LiRhSe2 (R-3m)

The starting structure is a calculated one from the Alexandria database (agm002219310).

Method
The geometry is from r2SCAN (VASP, 520 eV cutoff) under symmetry constraints. Single-point runs followed with the hybrid HSE06 (VASP). Values from PBEsol (VASP) and the machine-learned potential PET-OMAD-S follow a separate relaxation.

Computing times, on virtual CPUs of a shared AMD EPYC server
Method | k-points | One run
r2SCAN (VASP) | 11×11×11 | not given
PBEsol (VASP) | 11×11×11 | not given
rSCAN (VASP) | 11×11×11 | not given
MS0 (VASP) | 11×11×11 | not given
HSE06 (VASP) | 6×6×6 | not given
HSEsol (VASP) | 6×6×6 | not given
PET-OMAD-S | n/a | under 1 s on 1 CPU
PBEsol+DMFT (w2dynamics) | 12×12×12 | 8.7 min on 8 CPUs
One run is the wall time to compute the 4-atom cell from scratch, at fixed geometry with those k-points, plus any analysis of its bands, orbitals and charges, which differs between methods. DMFT's k-points and times are for primitive cells, which can have fewer atoms, and one run covers its bands and all the iterations of its loop.

Optical values are for the mean permittivity over polarisations, from direct transitions, broadened by 0.1 eV or more, and lack excitons, local fields and phonons. They have a k-mesh of their own (20×20×20), which can leave them a few per cent off. For HSE06 they come from the transitions of r2SCAN, all moved by the difference between the direct gaps, which can jump by a few tenths of an eV where that gap changes its k-point or its bands. The onset of absorption is not the band gap. In tests on known crystals, it was typically 23% too low in PBEsol and 8% too low in r2SCAN, but 9% too high with the hybrid HSE06. In tests on known crystals, the index and extinction at 193 nm were typically 0.1 off, and at times 0.6. A method whose gap is too narrow can find absorption in a crystal that is really transparent at that wavelength.

Structure
data_LiRhSe2
_symmetry_space_group_name_H-M 'R-3m'
_symmetry_Int_Tables_number 166
_cell_length_a 3.727
_cell_length_b 3.727
_cell_length_c 18.273
_cell_angle_alpha 90
_cell_angle_beta 90
_cell_angle_gamma 120
loop_
_atom_site_label
_atom_site_fract_x
_atom_site_fract_y
_atom_site_fract_z
Li1 0 0 0
Se1 0 0 0.238
Rh1 0 0 0.5

Li has 6 Se at 2.77 Å; Rh has 6 Se at 2.52 Å.

Properties
Property | Method and value
Band gap (eV) | r2SCAN gives 0.89, HSE06 gives 1.52, PBEsol gives 0.53
Formation energy (eV/atom) | r2SCAN gives −0.819, PBEsol gives −0.688, PET-OMAD-S gives −0.688
Volume per atom (Å³) | r2SCAN gives 18.32, PBEsol gives 17.91, PET-OMAD-S gives 17.68
Onset of strong absorption (10 per μm), in eV | r2SCAN gives 1.31, HSE06 gives 2.05, PBEsol gives 1.03
Reflectance at 589 nm (%) | r2SCAN gives 43.0, HSE06 gives 43.5, PBEsol gives 46.0
Refractive index at 589 nm | r2SCAN gives 3.72, HSE06 gives 4.78, PBEsol gives 3.77
Extinction coefficient at 193 nm | r2SCAN gives 1.78, HSE06 gives 0.92, PBEsol gives 1.95
Bulk modulus (GPa) | PBEsol gives 59, PET-OMAD-S gives 62

In r2SCAN the gap is indirect; the valence edge is mainly Rh d and Se p; the conduction edge is mainly Rh d. Dynamical mean-field theory (PBEsol+DMFT in w2dynamics; U = 4.5 eV and J = 0.67 eV on Rh d; a static U of 3 eV on Se p) describes the paramagnet at 600 K. Such results depend on U and J, and a gap is typically 0.6 eV off. The paramagnet is an insulator, whose states are 37% Rh d just below the gap and 47% just above. It has a gap of about 0.9 eV and no large unscreened d moment.

Stability
At 0 K, PBEsol finds no imaginary vibration at the zone centre.